Relaxed structures: BaSrMg4Bi4

A uniaxial stress strained BaSrMg4Bi4 along [1-100]. Positive strain is tensile. The atoms and the rest of the lattice relaxed, so that the only stress is the imposed one.

BaSrMg4Bi4 (P-3m1), relaxed in PBE (VASP):
{"group": "P-3m1", "cell": {"a": 4.886, "c": 16.365}, "sites": [["Ba", "1b", 0, 0, 0.5], ["Bi", "2d", "1/3", "2/3", 0.1232], ["Bi", "2d", "1/3", "2/3", 0.6357], ["Mg", "2d", "1/3", "2/3", 0.306], ["Mg", "2d", "1/3", "2/3", 0.8178], ["Sr", "1a", 0, 0, 0]]}

BaSrMg4Bi4 (P-3m1), -1.2% uniaxial strain along [1-100], relaxed in PBE (VASP):
{"group": "C2/m", "cell": {"a": 8.361, "b": 4.903, "c": 16.411, "beta": 90.22}, "sites": [["Ba", "2c", 0, 0, 0.5], ["Bi", "4i", 0.1661, 0.5, 0.6358], ["Bi", "4i", 0.1666, 0.5, 0.1234], ["Mg", "4i", 0.1677, 0.5, 0.8175], ["Mg", "4i", 0.1683, 0.5, 0.3057], ["Sr", "2a", 0, 0, 0]]}

BaSrMg4Bi4 (P-3m1), +1.2% uniaxial strain along [1-100], relaxed in PBE (VASP):
{"group": "C2/m", "cell": {"a": 8.564, "b": 4.871, "c": 16.319, "beta": 90.19}, "sites": [["Ba", "2c", 0, 0, 0.5], ["Bi", "4i", 0.1666, 0.5, 0.8769], ["Bi", "4i", 0.1671, 0.5, 0.3644], ["Mg", "4i", 0.1653, 0.5, 0.6937], ["Mg", "4i", 0.1659, 0.5, 0.1819], ["Sr", "2a", 0, 0, 0]]}

BaSrMg4Bi4 (P-3m1), +2.4% uniaxial strain along [1-100], relaxed in PBE (VASP):
{"group": "C2/m", "cell": {"a": 8.666, "b": 4.857, "c": 16.275, "beta": 90.36}, "sites": [["Ba", "2c", 0, 0, 0.5], ["Bi", "4i", 0.1665, 0.5, 0.8769], ["Bi", "4i", 0.1674, 0.5, 0.3644], ["Mg", "4i", 0.1642, 0.5, 0.6935], ["Mg", "4i", 0.1654, 0.5, 0.1816], ["Sr", "2a", 0, 0, 0]]}

BaSrMg4Bi4 (P-3m1), +2.4% uniaxial strain along [1-100], other dimensions held, relaxed in PBE (VASP):
{"group": "C2/m", "cell": {"a": 8.666, "b": 4.886, "c": 16.365, "beta": 90.0}, "sites": [["Ba", "2c", 0, 0, 0.5], ["Bi", "4i", 0.1665, 0.5, 0.8766], ["Bi", "4i", 0.1673, 0.5, 0.3642], ["Mg", "4i", 0.1645, 0.5, 0.6936], ["Mg", "4i", 0.1655, 0.5, 0.1818], ["Sr", "2a", 0, 0, 0]]}
